Crystal record: HfTiGa2As2 (C2)

The starting structure is that of TiSi2 (Fddd), with Si replaced by equal parts of Ga and As and half of the Ti replaced by Hf in one ordered arrangement.

PBEsol: plane-wave DFT, gave the structure
MACE-MPA-0: machine-learned potential, relaxed for itself
r2SCAN: meta-GGA DFT, relaxed for itself

Computing times, on virtual CPUs of a shared Intel Xeon (Granite Rapids) server
Method | k-points | One run
PBEsol | 9×9×8 | 2.5 min on 2 CPUs
r2SCAN | 9×9×8 | 72 s on 4 CPUs
MACE-MPA-0 | n/a | under 1 s on 1 CPU
One run is the wall time to compute the 6-atom cell from scratch, at fixed geometry with those k-points, plus any analysis of its bands, orbitals and charges, which differs between methods.

The density of states is a broadened average over interpolated bands, and can be 20% or more from the value at the Fermi level itself.

data_HfTiGa2As2
_symmetry_space_group_name_H-M 'C2'
_symmetry_Int_Tables_number 5
_cell_length_a 5.103
_cell_length_b 8.652
_cell_length_c 5.144
_cell_angle_alpha 90
_cell_angle_beta 119.58
_cell_angle_gamma 90
loop_
_atom_site_label
_atom_site_fract_x
_atom_site_fract_y
_atom_site_fract_z
Ti1 0 0.5015 0
Ga1 0 0.1611 0
Ga2 0 0.9182 0.5
As1 0 0.8316 0
As2 0 0.584 0.5
Hf1 0 0.2536 0.5

Property | Method and value
Formation energy (eV/atom) | PBEsol gives −0.592, MACE-MPA-0 gives −0.505, r2SCAN gives −0.563
Volume per atom (Å³) | PBEsol gives 16.46, MACE-MPA-0 gives 16.67, r2SCAN gives 16.84
Bulk modulus (GPa) | MACE-MPA-0 gives 101
Density of states at E_F (states/eV per atom) | PBEsol gives 0.32, r2SCAN gives 0.29
Highest phonon at Γ (cm⁻¹) | PBEsol gives 265, MACE-MPA-0 gives 199

It has no band gap in PBEsol, and the states at the Fermi level are mainly Ti d and Hf d.

At 0 K, PBEsol finds no imaginary vibration at the zone centre.